Relaxed structures: InGaSeTe

In strained InGaSeTe, one Se atom in 7 was replaced by As, Br or Sb. All runs used one cell of 28 atoms, in which the atoms and the lattice normal to the strained plane relaxed.

InGaSeTe (R3m), under -2.4% of biaxial strain in the (0001) plane (on the ordered crystal's own axes), relaxed in PBE+D3(BJ) (GPAW):
{"group": "R3m", "cell": {"a": 3.962, "c": 25.331}, "sites": [["Ga", "3a", 0, 0, 0.0047], ["In", "3a", 0, 0, 0.1077], ["Se", "3a", 0, 0, 0.8268], ["Te", "3a", 0, 0, 0.6186]]}

As substituting for Se in InGaSeTe (R3m), under -2.4% of biaxial strain in the (0001) plane (on the ordered crystal's own axes), 1 in 7, relaxed in PBE+D3(BJ) (GPAW):
{"group": "R3", "cell": {"a": 10.483, "c": 24.749}, "sites": [["As", "3a", 0, 0, 0.8341], ["Ga", "3a", 0, 0, 0.0021], ["Ga", "9b", 0.048, 0.2404, 0.6724], ["Ga", "9b", 0.1426, 0.7142, 0.0021], ["In", "3a", 0, 0, 0.107], ["In", "9b", 0.0469, 0.23, 0.7788], ["In", "9b", 0.1413, 0.7125, 0.1073], ["Se", "9b", 0.0449, 0.2346, 0.4938], ["Se", "9b", 0.1428, 0.7107, 0.8275], ["Te", "3a", 0, 0, 0.6198], ["Te", "9b", 0.0478, 0.24, 0.2828], ["Te", "9b", 0.1442, 0.7164, 0.6156]]}

Br substituting for Se in InGaSeTe (R3m), under -2.4% of biaxial strain in the (0001) plane (on the ordered crystal's own axes), 1 in 7, relaxed in PBE+D3(BJ) (GPAW):
{"group": "R3", "cell": {"a": 10.483, "c": 25.335}, "sites": [["Br", "3a", 0, 0, 0.8245], ["Ga", "3a", 0, 0, 0.0068], ["Ga", "9b", 0.0475, 0.2379, 0.668], ["Ga", "9b", 0.1435, 0.7151, 0.005], ["In", "3a", 0, 0, 0.111], ["In", "9b", 0.0519, 0.2587, 0.7715], ["In", "9b", 0.1413, 0.7125, 0.1088], ["Se", "9b", 0.047, 0.2378, 0.4957], ["Se", "9b", 0.1411, 0.7151, 0.83], ["Te", "3a", 0, 0, 0.6159], ["Te", "9b", 0.0479, 0.2358, 0.2845], ["Te", "9b", 0.1433, 0.7112, 0.6185]]}

Sb substituting for Se in InGaSeTe (R3m), under -2.4% of biaxial strain in the (0001) plane (on the ordered crystal's own axes), 1 in 7, relaxed in PBE+D3(BJ) (GPAW):
{"group": "R3", "cell": {"a": 10.483, "c": 24.988}, "sites": [["Ga", "3a", 0, 0, 0.0025], ["Ga", "9b", 0.0469, 0.2409, 0.6726], ["Ga", "9b", 0.1432, 0.7131, 0.0022], ["In", "3a", 0, 0, 0.1062], ["In", "9b", 0.0494, 0.2396, 0.7778], ["In", "9b", 0.1398, 0.7092, 0.1064], ["Sb", "3a", 0, 0, 0.8389], ["Se", "9b", 0.0412, 0.2312, 0.4932], ["Se", "9b", 0.1417, 0.7066, 0.8268], ["Te", "3a", 0, 0, 0.6211], ["Te", "9b", 0.047, 0.2394, 0.2827], ["Te", "9b", 0.1435, 0.7163, 0.6166]]}
